Relaxed structures: ZnSiP2

In ZnSiP2, every Zn atom was replaced by Be or Mg. Each began in the structure of ZnSiP2, and the atoms and the lattice relaxed within its symmetry.

ZnSiP2 (I-42d), relaxed in LDA (VASP):
{"group": "I-42d", "cell": {"a": 5.317, "c": 10.401}, "sites": [["P", "8d", 0.2371, 0.75, 0.625], ["Si", "4b", 0, 0, 0.5], ["Zn", "4a", 0, 0, 0]]}

ZnSiP2 (I-42d), relaxed in MS0 (VASP):
{"group": "I-42d", "cell": {"a": 5.37, "c": 10.483}, "sites": [["P", "8d", 0.2319, 0.75, 0.625], ["Si", "4b", 0, 0, 0.5], ["Zn", "4a", 0, 0, 0]]}

ZnSiP2 (I-42d), relaxed in AM05 (SIESTA):
{"group": "I-42d", "cell": {"a": 5.372, "c": 10.489}, "sites": [["P", "8d", 0.2353, 0.75, 0.625], ["Si", "4b", 0, 0, 0.5], ["Zn", "4a", 0, 0, 0]]}

BeSiP2 (I-42d), relaxed in MS0 (VASP):
{"group": "I-42d", "cell": {"a": 5.109, "c": 10.19}, "sites": [["Be", "4a", 0, 0, 0], ["P", "8d", 0.2368, 0.75, 0.125], ["Si", "4b", 0, 0, 0.5]]}

MgSiP2 (I-42d), relaxed in MS0 (VASP):
{"group": "I-42d", "cell": {"a": 5.699, "c": 10.264}, "sites": [["Mg", "4a", 0, 0, 0], ["P", "8d", 0.2072, 0.75, 0.625], ["Si", "4b", 0, 0, 0.5]]}

MgSiP2 (I-42d), relaxed in AM05 (SIESTA):
{"group": "I-42d", "cell": {"a": 5.764, "c": 10.105}, "sites": [["Mg", "4a", 0, 0, 0], ["P", "8d", 0.2066, 0.75, 0.625], ["Si", "4b", 0, 0, 0.5]]}
